Relaxed structures: NiAgAl2

In NiAgAl2, every Ag atom was replaced by Cu, Rh or Au. Each began in the structure of NiAgAl2, and the atoms and the lattice relaxed within its symmetry.

NiAgAl2 (R3m), relaxed in r2SCAN (our DFT code):
{"group": "R3m", "cell": {"a": 2.814, "c": 25.532}, "sites": [["Ag", "3a", 0, 0, 0.2463], ["Al", "3a", 0, 0, 0.0013], ["Al", "3a", 0, 0, 0.7581], ["Ni", "3a", 0, 0, 0.4943]]}

NiAgAl2 (R3m), relaxed in LDA (VASP):
{"group": "R3m", "cell": {"a": 2.796, "c": 25.039}, "sites": [["Ag", "3a", 0, 0, 0.7539], ["Al", "3a", 0, 0, 0.2414], ["Al", "3a", 0, 0, 0.9997], ["Ni", "3a", 0, 0, 0.5049]]}

NiAgAl2 (R3m), relaxed in vdW-DF2 (VASP):
{"group": "R3m", "cell": {"a": 2.937, "c": 26.044}, "sites": [["Ag", "3a", 0, 0, 0.7533], ["Al", "3a", 0, 0, 0.2419], ["Al", "3a", 0, 0, 0.9974], ["Ni", "3a", 0, 0, 0.5074]]}

NiAgAl2 (R3m), relaxed in r2SCAN+rVV10 (our DFT code):
{"group": "R3m", "cell": {"a": 2.805, "c": 25.464}, "sites": [["Ag", "3a", 0, 0, 0.2462], ["Al", "3a", 0, 0, 0.0012], ["Al", "3a", 0, 0, 0.7581], ["Ni", "3a", 0, 0, 0.4945]]}

NiAgAl2 (R3m), relaxed in HSE06 (our DFT code):
{"group": "R3m", "cell": {"a": 2.837, "c": 25.552}, "sites": [["Ag", "3a", 0, 0, 0.754], ["Al", "3a", 0, 0, 0.2406], ["Al", "3a", 0, 0, 0.9987], ["Ni", "3a", 0, 0, 0.5067]]}

NiAgAl2 (R3m), relaxed in HSE12s+SOC (our DFT code):
{"group": "R3m", "cell": {"a": 2.835, "c": 25.576}, "sites": [["Ag", "3a", 0, 0, 0.7543], ["Al", "3a", 0, 0, 0.2402], ["Al", "3a", 0, 0, 0.9984], ["Ni", "3a", 0, 0, 0.5072]]}

NiCuAl2 (R3m), relaxed in LDA (VASP):
{"group": "R3m", "cell": {"a": 2.706, "c": 24.082}, "sites": [["Al", "3a", 0, 0, 0.0052], ["Al", "3a", 0, 0, 0.2415], ["Cu", "3a", 0, 0, 0.7537], ["Ni", "3a", 0, 0, 0.4997]]}

NiCuAl2 (R3m), relaxed in HSE06 (our DFT code):
{"group": "R3m", "cell": {"a": 2.75, "c": 24.474}, "sites": [["Al", "3a", 0, 0, 0.0042], ["Al", "3a", 0, 0, 0.2407], ["Cu", "3a", 0, 0, 0.7537], ["Ni", "3a", 0, 0, 0.5015]]}

NiCuAl2 (R3m), relaxed in HSE12s+SOC (our DFT code):
{"group": "R3m", "cell": {"a": 2.75, "c": 24.5}, "sites": [["Al", "3a", 0, 0, 0.7598], ["Al", "3a", 0, 0, 0.9962], ["Cu", "3a", 0, 0, 0.246], ["Ni", "3a", 0, 0, 0.498]]}

NiRhAl2 (R3m), relaxed in PBEsol (our DFT code):
{"group": "R3m", "cell": {"a": 2.773, "c": 24.309}, "sites": [["Al", "3a", 0, 0, 0.0049], ["Al", "3a", 0, 0, 0.2429], ["Ni", "3a", 0, 0, 0.5022], ["Rh", "3a", 0, 0, 0.7501]]}

NiRhAl2 (R3m), relaxed in LDA (VASP):
{"group": "R3m", "cell": {"a": 2.756, "c": 24.082}, "sites": [["Al", "3a", 0, 0, 0.0049], ["Al", "3a", 0, 0, 0.2426], ["Ni", "3a", 0, 0, 0.5022], ["Rh", "3a", 0, 0, 0.7504]]}

NiRhAl2 (R3m), relaxed in r2SCAN+rVV10 (our DFT code):
{"group": "R3m", "cell": {"a": 2.766, "c": 24.336}, "sites": [["Al", "3a", 0, 0, 0.0047], ["Al", "3a", 0, 0, 0.2431], ["Ni", "3a", 0, 0, 0.5024], ["Rh", "3a", 0, 0, 0.7499]]}

NiRhAl2 (R3m), relaxed in HSE06 (our DFT code):
{"group": "R3m", "cell": {"a": 2.789, "c": 24.264}, "sites": [["Al", "3a", 0, 0, 0.7582], ["Al", "3a", 0, 0, 0.9942], ["Ni", "3a", 0, 0, 0.4968], ["Rh", "3a", 0, 0, 0.2508]]}

NiRhAl2 (R3m), relaxed in HSE12s+SOC (our DFT code):
{"group": "R3m", "cell": {"a": 2.785, "c": 24.194}, "sites": [["Al", "3a", 0, 0, 0.7583], ["Al", "3a", 0, 0, 0.994], ["Ni", "3a", 0, 0, 0.4966], ["Rh", "3a", 0, 0, 0.251]]}

NiAuAl2 (R3m), relaxed in PBEsol (our DFT code):
{"group": "R3m", "cell": {"a": 2.864, "c": 24.781}, "sites": [["Al", "3a", 0, 0, 0.7581], ["Al", "3a", 0, 0, 0.9994], ["Au", "3a", 0, 0, 0.2474], ["Ni", "3a", 0, 0, 0.4951]]}

NiAuAl2 (R3m), relaxed in LDA (VASP):
{"group": "R3m", "cell": {"a": 2.85, "c": 24.521}, "sites": [["Al", "3a", 0, 0, 0.0007], ["Al", "3a", 0, 0, 0.2416], ["Au", "3a", 0, 0, 0.7528], ["Ni", "3a", 0, 0, 0.5049]]}

NiAuAl2 (R3m), relaxed in vdW-DF2 (VASP):
{"group": "R3m", "cell": {"a": 3.063, "c": 24.688}, "sites": [["Al", "3a", 0, 0, 0.7583], ["Al", "3a", 0, 0, 0.9998], ["Au", "3a", 0, 0, 0.2488], ["Ni", "3a", 0, 0, 0.4931]]}

NiAuAl2 (R3m), relaxed in r2SCAN+rVV10 (our DFT code):
{"group": "R3m", "cell": {"a": 2.854, "c": 24.874}, "sites": [["Al", "3a", 0, 0, 0.0001], ["Al", "3a", 0, 0, 0.2422], ["Au", "3a", 0, 0, 0.7524], ["Ni", "3a", 0, 0, 0.5052]]}

NiAuAl2 (R3m), relaxed in HSE06 (our DFT code):
{"group": "R3m", "cell": {"a": 2.87, "c": 25.001}, "sites": [["Al", "3a", 0, 0, 0.0002], ["Al", "3a", 0, 0, 0.2413], ["Au", "3a", 0, 0, 0.7524], ["Ni", "3a", 0, 0, 0.5062]]}

NiAuAl2 (R3m), relaxed in HSE12s+SOC (our DFT code):
{"group": "R3m", "cell": {"a": 2.862, "c": 24.961}, "sites": [["Al", "3a", 0, 0, 0.759], ["Al", "3a", 0, 0, 0.9999], ["Au", "3a", 0, 0, 0.2476], ["Ni", "3a", 0, 0, 0.4936]]}

NiRhAl2 (R3m), held on the lattice of NiAgAl2, relaxed in r2SCAN (our DFT code):
{"group": "R3m", "cell": {"a": 2.814, "c": 25.532}, "sites": [["Al", "3a", 0, 0, 0.0067], ["Al", "3a", 0, 0, 0.2417], ["Ni", "3a", 0, 0, 0.5023], ["Rh", "3a", 0, 0, 0.7493]]}

NiRhAl2 (R3m), held on the lattice of NiAgAl2, relaxed in PBEsol (our DFT code):
{"group": "R3m", "cell": {"a": 2.816, "c": 25.324}, "sites": [["Al", "3a", 0, 0, 0.7587], ["Al", "3a", 0, 0, 0.993], ["Ni", "3a", 0, 0, 0.4982], ["Rh", "3a", 0, 0, 0.2501]]}

NiRhAl2 (R3m), held on the lattice of NiAgAl2, relaxed in LDA (VASP):
{"group": "R3m", "cell": {"a": 2.796, "c": 25.038}, "sites": [["Al", "3a", 0, 0, 0.007], ["Al", "3a", 0, 0, 0.241], ["Ni", "3a", 0, 0, 0.5017], ["Rh", "3a", 0, 0, 0.7503]]}

NiRhAl2 (R3m), held on the lattice of NiAgAl2, relaxed in r2SCAN+rVV10 (our DFT code):
{"group": "R3m", "cell": {"a": 2.805, "c": 25.463}, "sites": [["Al", "3a", 0, 0, 0.0066], ["Al", "3a", 0, 0, 0.2418], ["Ni", "3a", 0, 0, 0.5021], ["Rh", "3a", 0, 0, 0.7496]]}

NiRhAl2 (R3m), held on the lattice of NiAgAl2, relaxed in HSE06 (our DFT code):
{"group": "R3m", "cell": {"a": 2.837, "c": 25.55}, "sites": [["Al", "3a", 0, 0, 0.7595], ["Al", "3a", 0, 0, 0.9922], ["Ni", "3a", 0, 0, 0.4966], ["Rh", "3a", 0, 0, 0.2518]]}

NiRhAl2 (R3m), held on the lattice of NiAgAl2, relaxed in HSE12s+SOC (our DFT code):
{"group": "R3m", "cell": {"a": 2.836, "c": 25.576}, "sites": [["Al", "3a", 0, 0, 0.0082], ["Al", "3a", 0, 0, 0.2402], ["Ni", "3a", 0, 0, 0.5037], ["Rh", "3a", 0, 0, 0.7479]]}
